Relaxed structures: HfSnGe2O8

In HfSnGe2O8, every Sn atom was replaced by Si, Ti or Zr. Each began in the structure of HfSnGe2O8, and the atoms and the lattice relaxed within its symmetry.

HfSnGe2O8 (C2/m), relaxed in PBEsol (VASP):
{"group": "C2/m", "cell": {"a": 9.243, "b": 6.104, "c": 4.622, "beta": 90.84}, "sites": [["Ge", "4f", 0.25, 0.25, 0.5], ["Hf", "2a", 0, 0, 0], ["O", "4i", 0.1573, 0.5, 0.6865], ["O", "4i", 0.1582, 0, 0.682], ["O", "8j", 0.1051, 0.2482, 0.21], ["Sn", "2b", 0, 0.5, 0]]}

HfSiGe2O8 (C2/m), relaxed in r2SCAN (VASP):
{"group": "C2/m", "cell": {"a": 8.779, "b": 5.895, "c": 4.472, "beta": 91.65}, "sites": [["Ge", "4f", 0.25, 0.25, 0.5], ["Hf", "2a", 0, 0, 0], ["O", "4i", 0.1483, 0, 0.6555], ["O", "4i", 0.1576, 0.5, 0.7219], ["O", "8j", 0.0969, 0.2807, 0.1963], ["Si", "2b", 0, 0.5, 0]]}

HfTiGe2O8 (C2/m), relaxed in r2SCAN (VASP):
{"group": "C2/m", "cell": {"a": 9.153, "b": 5.948, "c": 4.587, "beta": 90.94}, "sites": [["Ge", "4f", 0.25, 0.25, 0.5], ["Hf", "2a", 0, 0, 0], ["O", "4i", 0.1545, 0, 0.6753], ["O", "4i", 0.1585, 0.5, 0.6983], ["O", "8j", 0.1022, 0.2624, 0.2053], ["Ti", "2b", 0, 0.5, 0]]}

HfZrGe2O8 (C2/m), relaxed in r2SCAN (VASP):
{"group": "C2/m", "cell": {"a": 9.308, "b": 6.113, "c": 4.651, "beta": 91.28}, "sites": [["Ge", "4f", 0.25, 0.25, 0.5], ["Hf", "2a", 0, 0, 0], ["O", "4i", 0.158, 0.5, 0.6806], ["O", "4i", 0.1583, 0, 0.6867], ["O", "8j", 0.1053, 0.2473, 0.2108], ["Zr", "2b", 0, 0.5, 0]]}

HfZrGe2O8 (C2/m), relaxed in PBEsol (VASP):
{"group": "C2/m", "cell": {"a": 9.313, "b": 6.104, "c": 4.657, "beta": 91.18}, "sites": [["Ge", "4f", 0.25, 0.25, 0.5], ["Hf", "2a", 0, 0, 0], ["O", "4i", 0.1578, 0.5, 0.6816], ["O", "4i", 0.158, 0, 0.6869], ["O", "8j", 0.1049, 0.2477, 0.2099], ["Zr", "2b", 0, 0.5, 0]]}

HfTiGe2O8 (C2/m), held on the lattice of HfSnGe2O8, relaxed in r2SCAN (VASP):
{"group": "C2/m", "cell": {"a": 9.234, "b": 6.095, "c": 4.612, "beta": 90.94}, "sites": [["Ge", "4f", 0.25, 0.25, 0.5], ["Hf", "2a", 0, 0, 0], ["O", "4i", 0.1551, 0, 0.6752], ["O", "4i", 0.1588, 0.5, 0.6979], ["O", "8j", 0.1013, 0.2617, 0.2039], ["Ti", "2b", 0, 0.5, 0]]}

HfTiGe2O8 (C2/m), held on the lattice of HfSnGe2O8, relaxed in PBEsol (VASP):
{"group": "C2/m", "cell": {"a": 9.245, "b": 6.104, "c": 4.621, "beta": 90.84}, "sites": [["Ge", "4f", 0.25, 0.25, 0.5], ["Hf", "2a", 0, 0, 0], ["O", "4i", 0.1547, 0, 0.6755], ["O", "4i", 0.1587, 0.5, 0.6988], ["O", "8j", 0.1007, 0.2623, 0.2027], ["Ti", "2b", 0, 0.5, 0]]}
